Relaxed structures: Zr2GaN

In Zr2GaN, a fraction x of the Ga atoms was replaced by Al. Every composition used one cell of 12 atoms with 3 of these sites, and the atoms and the lattice relaxed.

Zr2GaN (C2/m), relaxed in r2SCAN (our DFT code):
{"group": "C2/m", "cell": {"a": 5.648, "b": 3.258, "c": 7.233, "beta": 105.02}, "sites": [["Ga", "2a", 0, 0, 0], ["N", "2d", 0, 0.5, 0.5], ["Zr", "4i", 0.2268, 0, 0.6821]]}

Zr2GaN (C2/m), relaxed in PBEsol (our DFT code):
{"group": "C2/m", "cell": {"a": 5.595, "b": 3.228, "c": 7.204, "beta": 104.97}, "sites": [["Ga", "2a", 0, 0, 0], ["N", "2d", 0, 0.5, 0.5], ["Zr", "4i", 0.2267, 0, 0.6811]]}

Zr2GaN (C2/m), relaxed in TM (VASP):
{"group": "C2/m", "cell": {"a": 5.622, "b": 3.242, "c": 7.232, "beta": 104.96}, "sites": [["Ga", "2a", 0, 0, 0], ["N", "2d", 0, 0.5, 0.5], ["Zr", "4i", 0.227, 0, 0.6823]]}

Zr2GaN (C2/m), relaxed in HSE06 (our DFT code):
{"group": "C2/m", "cell": {"a": 5.619, "b": 3.24, "c": 7.248, "beta": 104.89}, "sites": [["Ga", "2a", 0, 0, 0], ["N", "2d", 0, 0.5, 0.5], ["Zr", "4i", 0.2262, 0, 0.6802]]}

Zr6AlGa2N3 (C2/m), relaxed in TM (VASP):
{"group": "C2/m", "cell": {"a": 5.611, "b": 9.707, "c": 7.31, "beta": 104.74}, "sites": [["Al", "2a", 0, 0, 0], ["Ga", "4g", 0, 0.3349, 0], ["N", "2d", 0, 0.5, 0.5], ["N", "4h", 0, 0.1664, 0.5], ["Zr", "4i", 0.2271, 0, 0.6801], ["Zr", "8j", 0.226, 0.3327, 0.681]]}

Zr6Al2GaN3 (C2/m), relaxed in HSE06 (our DFT code):
{"group": "C2/m", "cell": {"a": 5.601, "b": 9.693, "c": 7.379, "beta": 104.61}, "sites": [["Al", "4g", 0, 0.3327, 0], ["Ga", "2a", 0, 0, 0], ["N", "2d", 0, 0.5, 0.5], ["N", "4h", 0, 0.1669, 0.5], ["Zr", "4i", 0.2248, 0, 0.6778], ["Zr", "8j", 0.2256, 0.3338, 0.6774]]}

Zr2AlN (C2/m), relaxed in HSE06 (our DFT code):
{"group": "C2/m", "cell": {"a": 5.591, "b": 3.227, "c": 7.442, "beta": 104.53}, "sites": [["Al", "2a", 0, 0, 0], ["N", "2d", 0, 0.5, 0.5], ["Zr", "4i", 0.2252, 0, 0.6763]]}
